Computed properties of In2BP2As (Imm2)

In2BP2As was built from In2GaP2As (Imm2; itself made from InP by substitution) by replacing Ga by B.

Structure relaxed by LDA in the program VASP. Also run on that structure: the hybrid HSE06@PBE (GPAW) and SCAN (GPAW). Relaxed separately: the machine-learned potential PET-OMAD-S.

Computing times, on virtual CPUs of a shared server
Method | k-points | One run
LDA (VASP) | 6×6×6 | not given
SCAN (GPAW) | 6×6×6 | 10 min on 2 CPUs
HSE06@PBE (GPAW) | 4×4×4 | 3.7 min on 2 CPUs
PET-OMAD-S | n/a | under 1 s on 1 CPU
One run is the wall time to compute the 6-atom cell from scratch, at fixed geometry with those k-points, plus any analysis of its bands, orbitals and charges, which differs between methods.

The formation energy's elemental references include orthorhombic P. The hardness isn't simulated, but is estimated as 0.151 times the shear modulus, by Teter's empirical rule. In tests on known covalent crystals, that was typically within 20% of the measured hardness, and at times 50% off. It leaves out the hardening of real samples by alloying, dopants and other defects.

data_In2BP2As
_symmetry_space_group_name_H-M 'Imm2'
_symmetry_Int_Tables_number 44
_cell_length_a 3.809
_cell_length_b 11.445
_cell_length_c 5.592
_cell_angle_alpha 90
_cell_angle_beta 90
_cell_angle_gamma 90
loop_
_atom_site_label
_atom_site_fract_x
_atom_site_fract_y
_atom_site_fract_z
P1 0 0.1427 0.7905
B1 0 0 0.9793
As1 0.5 0 0.1806
In1 0 0.3361 0.0046

In has 1 As at 2.61 and 3 P at 2.50 to 2.52 Å; B has 2 As at 2.21 and 2 P at 1.94 Å.

Band gap (eV): LDA gives 0.21, HSE06@PBE gives 0.96, SCAN gives 0.54
Formation energy (eV/atom): LDA gives −0.073, PET-OMAD-S gives −0.071
Volume per atom (Å³): LDA gives 20.32, PET-OMAD-S gives 20.75
Bulk modulus (GPa): LDA gives 85, PET-OMAD-S gives 78
Vickers hardness estimate (GPa): LDA gives 7.1, PET-OMAD-S gives 6.3
Harmonic-mean electron mass (m_e): SCAN gives 0.305

At 0 K, LDA finds no imaginary vibration at the zone centre.